Tetragonal SrPbZrTiO6 from first principles

This crystal was derived from BaPbZrTiO6 (P4mm) by replacing Ba by Sr.

The geometry is from PBEsol (VASP, 520 eV cutoff) under symmetry constraints. Single-point runs followed with G0W0@PBE (VASP). Values from the machine-learned potential MACE-MPA-0 follow a separate relaxation.

Computing times, on virtual CPUs of a shared server
Method | k-points | One run
PBEsol (VASP) | 6×6×3 | 86 s on 1 CPU
r2SCAN (VASP) | 6×6×3 | 2.8 min on 1 CPU
HSE06 (VASP) | 3×3×2 | 6.2 min on 1 CPU
G0W0@PBE (VASP) | 3×3×1 | 6.3 min on 6 CPUs
MACE-MPA-0 | n/a | under 1 s on 1 CPU
One run is the wall time to compute the 10-atom cell from scratch, at fixed geometry with those k-points, plus any analysis of its bands, orbitals and charges, which differs between methods.

A machine-learned potential finds that this structure, once disturbed, distorts and gains at least 12 meV per atom. The G0W0@PBE k-mesh misses a band edge, which was reached by a step of 0.37 eV along the PBEsol bands. Spin-orbit coupling is left out of the properties listed below, though the crystal holds Pb.

Band gap (eV): PBEsol gives 1.80, G0W0@PBE gives 3.45
Formation energy (eV/atom): PBEsol gives −2.903, MACE-MPA-0 gives −2.927
Volume per atom (Å³): PBEsol gives 13.18, MACE-MPA-0 gives 13.87

In PBEsol the gap is indirect; the valence edge is mainly O p; the conduction edge is mainly Ti d.

At 0 K, MACE-MPA-0 finds it unstable, with imaginary vibration at the zone centre (down to 66i cm⁻¹).

{"space_group": "P4mm (No. 99)", "abc_angstrom": [3.988, 3.988, 8.29], "angles": [90, 90, 90], "sites": [["O", "2c", 0, 0.5, 0.3123], ["O", "2c", 0, 0.5, 0.7813], ["O", "1b", 0.5, 0.5, 0.0179], ["O", "1b", 0.5, 0.5, 0.5466], ["Ti", "1b", 0.5, 0.5, 0.7617], ["Zr", "1b", 0.5, 0.5, 0.2612], ["Sr", "1a", 0, 0, 0.5095], ["Pb", "1a", 0, 0, 0.9759]]}

Zr has 6 O at 2.02 to 2.37 Å; Ti has 6 O at 1.78 to 2.12 Å; Pb has 8 O at 2.56 to 2.84 Å.